Hexagonal Mn3AlB2 from first principles

The starting structure is that of Ti3AlC2 (P63/mmc), with Ti replaced by Mn, and C replaced by B.

Method
VASP relaxed the atoms and the lattice in PBE, with PBE PAW potentials (B, Al, Mn_pv), a 520 eV cutoff, Gaussian smearing of 0.1 eV and 11×11×2 k-points along the computed cell's own vectors. The spins are collinear and spin–orbit coupling is left out, so no moment has an orbital part. An atom's moment is the part within a sphere round it, so the atoms' moments needn't add up to the cell's. In a test, such moments on V to Ni lay typically 0.2 to 0.4 μB from measured ordered moments. In a test, a search of spin orders like the one below ended with antiparallel spins for three in four known antiferromagnets, and with parallel ones for seven in eight ferromagnets.

Computing times, on virtual CPUs of a shared Intel Xeon server
Method | k-points | Work | Runs | Total CPU time
PBE (VASP) | 11×11×2 | 1 cell of 12 atoms, relaxed | 7 | 3.3 h
A total includes any relaxation, mostly from another method's geometry, and further runs for band edges, spin states, other properties or references, whose cells and meshes can differ.

The PBE formation energy is against the pure elements, each relaxed by the same method, and has no fitted corrections. In a test on known compounds, such values lay typically 0.05 eV per atom from measured enthalpies, and over 0.18 in one case of ten. It doesn't show whether the crystal is stable against other compounds.

Results
Net spin moment of the 12-atom cell: PBE gives 10.58 μB
Formation energy: PBE gives −0.163 eV/atom
Volume: PBE gives 10.63 Å³ per atom

In PBE the state given has parallel spins, and no gap or one of under 0.1 eV. Its spins started with sizes of 4 μB on Mn. The crystal was first relaxed from a start with parallel spins, and two other patterns of signs were then tried at that geometry. The first state is the one given. The nearest other had antiparallel spins that cancel, and lay 19 meV per atom of Mn above it. An order that wasn't tried may lie lower. The relaxation kept the symmetry of the atoms and their starting spins. Any distortions of under 0.02 Å were then averaged out.

Structure
The crystal is hexagonal, P63/mmc (No. 194), with a = 2.918 Å, c = 17.299 Å. These and the sites are of the conventional cell, and the computed one has 12 atoms.

Element | Site | Position | Spin moment in PBE (μB)
B | 4f | 1/3, 2/3, 0.0710 | −0.18
Al | 2b | 0, 0, 1/4 | −0.06
Mn | 4f | 2/3, 1/3, 0.1339 | 1.96
Mn | 2a | 0, 0, 0 | 1.91